Ba2ZnAgN (P4/mmm)

Ba2ZnAgN was modelled from Ba2NiAgN (P4/mmm) by replacing Ni by Zn.

How was it computed?
The geometry is from r2SCAN (our DFT code, 500 eV cutoff) under symmetry constraints. Values from the hybrid HSE06 (our DFT code) follow a separate relaxation.

Computing times, on virtual CPUs of a shared AMD EPYC server
Method | k-points | One run
r2SCAN (our DFT code) | 6×6×10 | 54 s on 1 CPU
r2SCAN (our DFT code, second run) | 6×6×10 | 28 s on 1 CPU
HSE06 (our DFT code) | 5×5×8 | 51 s on 2 CPUs
One run is the wall time to compute the 5-atom cell from scratch, at fixed geometry with those k-points, plus any analysis of its bands, orbitals and charges, which differs between methods.

The plasma energy is the unscreened one, from the bands' slopes on the Fermi surface, which was sampled on a fine grid of its own, and not on the k-mesh. It is not the plasmon's energy, which is shifted by transitions between bands. Among metals that have been measured, Drude fits to optical data mostly come within 10% of such values for simple and noble metals. They are up to about 40% lower for transition metals and their compounds, and lower still for strongly correlated ones. The mean over directions is a root mean square. The product ρλ of resistivity and mean free path follows from the Fermi surface alone, which was sampled on a fine grid of its own, and not on the k-mesh. It assumes one mean free path λ for all electrons, and gives neither ρ nor λ by itself. The smaller it is, the less resistivity a thin film's or wire's surfaces add. As a guide to real films it is rough: among metals that have been measured, fits to resistivity against thickness match it for some, and are larger for most, at times tenfold. The mean over directions is a harmonic one, and can be far from the value in any one direction: here the values in the basal plane and along c differ by a factor of up to 2.1. HSE06 tends to make a metal's bands too wide and its moments too large, so a GGA is often nearer to measurement.

What does the calculation predict?
Property | r2SCAN | HSE06
Formation energy (eV/atom) | −0.280 | −0.171
Volume per atom (Å³) | 26.00 | 26.25
Drude plasma energy (mean over directions), in eV | 4.60 | n/a
Resistivity times mean free path, ρλ (mean over directions), in 10⁻¹⁶ Ω m² | 14.3 | n/a

It has no band gap in r2SCAN. It has none in HSE06 either.

What is known of its stability?
At 0 K, PBEsol in our DFT code finds an imaginary vibration in a supercell of 80 atoms, which may only come from too few k-points, though SOGGA in the program VASP finds no imaginary vibration at the zone centre.

Where are the atoms?
The crystal is tetragonal (P4/mmm). Its primitive cell in POSCAR format:
Ba2ZnAgN
1.0
5.7875 0 0
0 5.7875 0
0 0 3.8809
N Zn Ag Ba
1 1 1 2
Direct
0 0 0.5
0 0 0
0.5 0.5 0
0 0.5 0.5
0.5 0 0.5